Relaxed structures: In4Ga3N7

The amount of C in In4Ga3N7 was varied, by putting it in place of one N atom (site 1 of 4) in cells of 28 and 14 atoms. In each cell the atoms and the lattice relaxed.

In4Ga3N7 (I-4m2), relaxed in PBEsol:
{"group": "I-4m2", "cell": {"a": 3.364, "c": 33.672}, "sites": [["Ga", "2b", 0, 0, 0.5], ["Ga", "4e", 0, 0, 0.2189], ["In", "4e", 0, 0, 0.0704], ["In", "4e", 0, 0, 0.3515], ["N", "2d", 0, 0.5, 0.75], ["N", "4f", 0, 0.5, 0.031], ["N", "4f", 0, 0.5, 0.188], ["N", "4f", 0, 0.5, 0.6095]]}

In4Ga3N7 (I-4m2), relaxed in r2SCANh:
{"group": "I-4m2", "cell": {"a": 3.358, "c": 33.644}, "sites": [["Ga", "2a", 0, 0, 0], ["Ga", "4e", 0, 0, 0.2811], ["In", "4e", 0, 0, 0.1486], ["In", "4e", 0, 0, 0.4297], ["N", "2c", 0, 0.5, 0.25], ["N", "4f", 0, 0.5, 0.1095], ["N", "4f", 0, 0.5, 0.5309], ["N", "4f", 0, 0.5, 0.688]]}

In4Ga3N7 (I-4m2), relaxed in HSE06:
{"group": "I-4m2", "cell": {"a": 3.364, "c": 33.65}, "sites": [["Ga", "2b", 0, 0, 0.5], ["Ga", "4e", 0, 0, 0.2188], ["In", "4e", 0, 0, 0.0704], ["In", "4e", 0, 0, 0.3515], ["N", "2d", 0, 0.5, 0.75], ["N", "4f", 0, 0.5, 0.0311], ["N", "4f", 0, 0.5, 0.1877], ["N", "4f", 0, 0.5, 0.6094]]}

C substituting for N (site 1 of 4) in In4Ga3N7 (I-4m2), 7.14% C, spin-polarized, relaxed in r2SCAN:
28
Lattice="3.3808 3.3473 0 3.3808 -3.3473 0 -1.6904 -1.6737 -17.0318" pbc="T T T"
N 0 -1.674 -16.008
N 3.381 -1.674 -16.002
In 1.687 -1.674 -14.678
In 1.694 1.674 -14.678
N 1.69 -3.347 -13.346
N 1.69 0 -13.346
In 0 -0.007 -12.015
In 3.381 0.007 -12.015
C 0 -1.674 -10.595
N 3.381 -1.674 -10.613
Ga 1.688 -1.674 -9.55
Ga 1.692 1.674 -9.55
N 1.69 0 -8.456
N 5.071 0 -8.456
Ga 0 -0.006 -7.428
Ga 3.381 0.006 -7.428
N 3.381 -1.674 -6.375
N 3.381 1.674 -6.366
In 1.693 -1.674 -5.051
In 5.069 -1.674 -5.051
N 1.69 0 -3.718
N 5.071 0 -3.717
In 0 0 -2.402
In 3.38 0 -2.402
N 3.381 -1.674 -1.062
N 3.381 1.674 -1.061
Ga 1.69 -1.674 -0.022
Ga 5.071 -1.673 -0.022

C substituting for N (site 1 of 4) in In4Ga3N7 (I-4m2), 7.14% C, spin-polarized, relaxed in PBEsol:
28
Lattice="3.3747 3.3445 0 3.3747 -3.3446 0 -1.6873 -1.6723 -16.9912" pbc="T T T"
N 0 -1.672 -15.967
N 3.375 -1.672 -15.96
In 1.684 -1.672 -14.638
In 1.691 1.672 -14.638
N 1.687 -3.345 -13.312
N 1.687 0 -13.312
In 0 -0.008 -11.983
In 3.375 0.008 -11.983
C 0 -1.672 -10.581
N 3.375 -1.672 -10.592
Ga 1.684 -1.672 -9.535
Ga 1.691 1.672 -9.535
N 1.687 0 -8.439
N 5.062 0 -8.439
Ga 0 -0.006 -7.411
Ga 3.375 0.006 -7.411
N 3.375 -1.672 -6.357
N 3.375 1.672 -6.348
In 1.69 -1.672 -5.036
In 5.06 -1.672 -5.036
N 1.687 0 -3.709
N 5.062 0 -3.708
In 0 0 -2.396
In 3.374 0 -2.396
N 3.375 -1.672 -1.061
N 3.375 1.672 -1.061
Ga 1.687 -1.673 -0.02
Ga 5.062 -1.672 -0.02

C substituting for N (site 1 of 4) in In4Ga3N7 (I-4m2), 14.3% C, relaxed in r2SCAN:
14
Lattice="0 -3.328 0 -3.3891 0 0 1.6946 -1.664 -17.1922" pbc="T T T"
N 0 -1.664 -16.181
In -1.695 -1.664 -14.859
N -1.695 -3.328 -13.518
In 0 -3.328 -12.187
C 0 -1.664 -10.679
Ga -1.695 -1.664 -9.596
N -1.695 -3.328 -8.487
Ga 0 -3.328 -7.462
N 0 -1.664 -6.399
In -1.695 -1.664 -5.082
N -1.695 -3.328 -3.742
In 0 -3.328 -2.43
N 0 -1.664 -1.081
Ga -1.695 -1.664 -0.045

C substituting for N (site 1 of 4) in In4Ga3N7 (I-4m2), 14.3% C, relaxed in PBEsol:
14
Lattice="0 -3.3251 0 -3.3762 0 0 1.6881 -1.6625 -17.1756" pbc="T T T"
N 0 -1.663 -16.161
In -1.688 -1.663 -14.839
N -1.688 -3.325 -13.503
In 0 -3.325 -12.172
C 0 -1.663 -10.686
Ga -1.688 -1.663 -9.591
N -1.688 -3.325 -8.486
Ga 0 -3.325 -7.452
N 0 -1.663 -6.391
In -1.688 -1.663 -5.072
N -1.688 -3.325 -3.737
In 0 -3.325 -2.426
N 0 -1.663 -1.082
Ga -1.688 -1.663 -0.042

C substituting for N (site 1 of 4) in In4Ga3N7 (I-4m2), 14.3% C, relaxed in HSE06:
14
Lattice="0 -3.3227 0 -3.37 0 0 1.685 -1.6614 -17.2482" pbc="T T T"
N 0 -1.661 -16.236
In -1.685 -1.661 -14.918
N -1.685 -3.323 -13.582
In 0 -3.323 -12.258
C 0 -1.661 -10.761
Ga -1.685 -1.661 -9.601
N -1.685 -3.323 -8.504
Ga 0 -3.323 -7.457
N 0 -1.661 -6.394
In -1.685 -1.661 -5.078
N -1.685 -3.323 -3.745
In 0 -3.323 -2.435
N 0 -1.661 -1.095
Ga -1.685 -1.661 -0.049
